Ni6BGa2 (P-62m)

Ni6BGa2 was derived from Ti6BSi2 (P-62m) by replacing Ti by Ni, then replacing Si by Ga.

How was it computed?
The DFT code relaxed the cell in PBE, with the DFT code's soft PAW datasets, plane waves to 420 eV, Gaussian smearing of 0.1 eV. A copy was also relaxed with the machine-learned potential MACE-MPA-0 and r2SCAN.

Computing times, on virtual CPUs of a shared Intel Xeon (Granite Rapids) server
Method | k-points | One run
PBE | 7×7×12 | 1.8 min on 1 CPU
r2SCAN | 7×7×12 | 97 s on 1 CPU
MACE-MPA-0 | n/a | under 1 s on 1 CPU
One run is the wall time to compute the 9-atom cell from scratch, at fixed geometry with those k-points, plus any analysis of its bands, orbitals and charges, which differs between methods.

The density of states is a broadened average over interpolated bands, and can be 20% or more from the value at the Fermi level itself. The properties listed below are for a state with no moment on Ni.

Where are the atoms?
data_Ni6BGa2
_symmetry_space_group_name_H-M 'P-62m'
_symmetry_Int_Tables_number 189
_cell_length_a 6.421
_cell_length_b 6.421
_cell_length_c 2.769
_cell_angle_alpha 90
_cell_angle_beta 90
_cell_angle_gamma 120
loop_
_atom_site_label
_atom_site_fract_x
_atom_site_fract_y
_atom_site_fract_z
B1 0 0 0
Ga1 0.3333 0.6667 0.5
Ni1 0 0.235 0.5
Ni2 0 0.6216 0

What does the calculation predict?
Formation energy (eV/atom): PBE gives −0.307, MACE-MPA-0 gives −0.323, r2SCAN gives −0.293
Volume per atom (Å³): PBE gives 10.99, MACE-MPA-0 gives 10.90, r2SCAN gives 10.58
Bulk modulus (GPa): MACE-MPA-0 gives 171
Density of states at E_F (states/eV per atom): PBE gives 0.67, r2SCAN gives 0.62

It has no band gap in PBE, and the states at the Fermi level are mainly Ni d.

What is known of its stability?
At 0 K, MACE-MPA-0 finds no imaginary vibration in a supercell of 18 atoms.